Crystal record: Ta4OsFe2Ir (R-3m)

The starting structure is that of Hf2OsFe (Fm-3m), with half of the Os replaced by Ir and Hf replaced by Ta in one ordered arrangement.

Method
VASP relaxed the cell in PBEsol, with PBE PAW potentials (Fe, Ta_pv, Os, Ir), a 450 eV cutoff, Gaussian smearing of 0.1 eV. A copy was also relaxed with the machine-learned potential PET-OMat-S, r2SCAN (our DFT code) and PBE (our DFT code).

Computing times, on virtual CPUs of a shared Intel Xeon (Granite Rapids) server
Method | k-points | One run
PBEsol (VASP) | 9×9×9 | not given
PBE (our DFT code) | 9×9×9 | 3.1 min on 2 CPUs
r2SCAN (our DFT code) | 9×9×9 | 1.7 min on 6 CPUs
PET-OMat-S | n/a | under 1 s on 1 CPU
One run is the wall time to compute the 8-atom cell from scratch, at fixed geometry with those k-points, plus any analysis of its bands, orbitals and charges, which differs between methods.

The density of states is a broadened average over interpolated bands, and can be 20% or more from the value at the Fermi level itself. Bulk Ta4OsFe2Ir was computed with parallel spins. At its relaxed geometry under PBEsol, the lower of two antiparallel starts ends within 15 meV per magnetic atom, so the true order is left open. The k-mesh alone can make changes of about 3% in the density of states, so its trend here is hardly resolved.

Structure
The crystal is trigonal (R-3m). Its primitive cell in extended XYZ format, in Å:
8
Lattice="0 -2.2019 3.8138 0 -2.2019 -3.8138 7.19 2.2019 -1.2713" pbc="T T T"
Fe 5.407 0 0
Fe 1.783 -2.202 -1.271
Ta 0.923 -2.202 1.271
Ta 6.267 0 -2.543
Ta 4.472 -2.202 -1.271
Ta 2.718 0 0
Os 3.595 0 -2.543
Ir 0 0 0

Properties
Property | PBEsol | PET-OMat-S | r2SCAN | PBE
Formation energy (eV/atom) | −0.250 | −0.273 | −0.274 | −0.261
Spin moment per atom (μB) | 0.43 | n/a | 0.51 | 0.44
Volume per atom (Å³) | 15.09 | 15.62 | 15.43 | 15.60
Bulk modulus (GPa) | n/a | 231 | n/a | n/a
Density of states at E_F (states/eV per atom) | 0.83 | n/a | 0.62 | 0.83

It has no band gap in PBEsol.

Stability
At 0 K, PET-OMat-S finds no imaginary vibration in a supercell of 32 atoms.